Relaxed structures: HfV2

Biaxial strain was applied to HfV2 in the (001) plane. Positive strain is tensile. The atoms and the rest of the lattice relaxed, so that the only stress is the imposed one.

HfV2 (Fd-3m), relaxed in PBEsol (Quantum ESPRESSO):
{"group": "Fd-3m", "origin": 2, "cell": {"a": 7.217}, "sites": [["Hf", "8b", 0.125, 0.125, 0.625], ["V", "16c", 0, 0, 0]]}

HfV2 (Fd-3m), -2% biaxial strain in the (001) plane, relaxed in PBEsol (Quantum ESPRESSO):
{"group": "I4_1/amd", "origin": 2, "cell": {"a": 5.001, "c": 7.488}, "sites": [["Hf", "4b", 0, 0.25, 0.375], ["V", "8c", 0, 0, 0]]}

HfV2 (Fd-3m), -1% biaxial strain in the (001) plane, relaxed in PBEsol (Quantum ESPRESSO):
{"group": "I4_1/amd", "origin": 2, "cell": {"a": 5.052, "c": 7.363}, "sites": [["Hf", "4b", 0, 0.25, 0.375], ["V", "8c", 0, 0, 0]]}

HfV2 (Fd-3m), +1% biaxial strain in the (001) plane, relaxed in PBEsol (Quantum ESPRESSO):
{"group": "I4_1/amd", "origin": 2, "cell": {"a": 5.154, "c": 7.09}, "sites": [["Hf", "4b", 0, 0.25, 0.375], ["V", "8c", 0, 0, 0]]}

HfV2 (Fd-3m), +2% biaxial strain in the (001) plane, relaxed in PBEsol (Quantum ESPRESSO):
{"group": "I4_1/amd", "origin": 2, "cell": {"a": 5.205, "c": 6.985}, "sites": [["Hf", "4b", 0, 0.25, 0.375], ["V", "8c", 0, 0, 0]]}

HfV2 (Fd-3m), +2% biaxial strain in the (001) plane, other dimensions held, relaxed in PBEsol (Quantum ESPRESSO):
{"group": "I4_1/amd", "origin": 2, "cell": {"a": 5.205, "c": 7.217}, "sites": [["Hf", "4b", 0, 0.25, 0.375], ["V", "8c", 0, 0, 0]]}
